Ca2Pt2SiGe (P21)

Ca2Pt2SiGe was derived from CaPtSi (P213) by replacing 50% of the Si by Ge in an ordered pattern.

Method
r2SCAN: meta-GGA DFT, gave the structure
HSE06: hybrid DFT, relaxed for itself
PBEsol: plane-wave DFT, relaxed for itself

Computing times, on virtual CPUs of a shared AMD EPYC server
Method | k-points | One run
r2SCAN | 5×5×5 | 2.3 min on 1 CPU
PBEsol | 5×5×5 | 86 s on 1 CPU
r2SCAN+D3(BJ)+SOC | 5×5×5 | 2.6 min on 2 CPUs
HSE06 | 5×5×5 | 66 s on 8 CPUs
One run is the wall time to compute the 12-atom cell from scratch, at fixed geometry with those k-points, plus any analysis of its bands, orbitals and charges, which differs between methods.

HSE06 tends to make a metal's bands too wide and its moments too large, so a GGA is often nearer to measurement. The density of states is a broadened average over interpolated bands, and can be 20% or more from the value at the Fermi level itself.

Structure
The crystal is monoclinic (P21). Its primitive cell in extended XYZ format, in Å:
12
Lattice="6.3975 -0.0123 0 -0.0124 6.4139 0 0 0 6.3887" pbc="T T T"
Ge 2.717 2.706 2.699
Ge 0.469 3.702 5.893
Si 5.862 0.489 3.71
Si 3.722 5.906 0.515
Ca 0.796 0.791 0.804
Ca 2.39 5.617 3.998
Ca 3.987 2.394 5.598
Ca 5.597 4.001 2.403
Pt 5.234 5.33 5.267
Pt 4.35 1.065 2.072
Pt 2.124 4.373 1.09
Pt 1.062 2.034 4.284

Properties
Property | Method and value
Formation energy (eV/atom) | r2SCAN gives −1.013, HSE06 gives −0.994, PBEsol gives −0.916
Volume per atom (Å³) | r2SCAN gives 21.85, HSE06 gives 21.97, PBEsol gives 21.52
Bulk modulus (GPa) | r2SCAN gives 87, HSE06 gives 84, PBEsol gives 85
Density of states within 0.4 eV of E_F (states/eV per atom) | r2SCAN gives 0.26, HSE06 gives 0.21, PBEsol gives 0.30
Shear modulus (GPa) | r2SCAN gives 18, HSE06 gives 16, PBEsol gives 14

It has no band gap in r2SCAN. It has none in HSE06 either. The machine-learned potential SevenNet-l3i5 has no result, as it relaxes the crystal to another structure.

Stability
At 0 K, PBEsol finds no imaginary vibration at the zone centre. Its r2SCAN energy of mixing from CaPtSi and CaPtGe in the P213 structure is −4 meV/atom.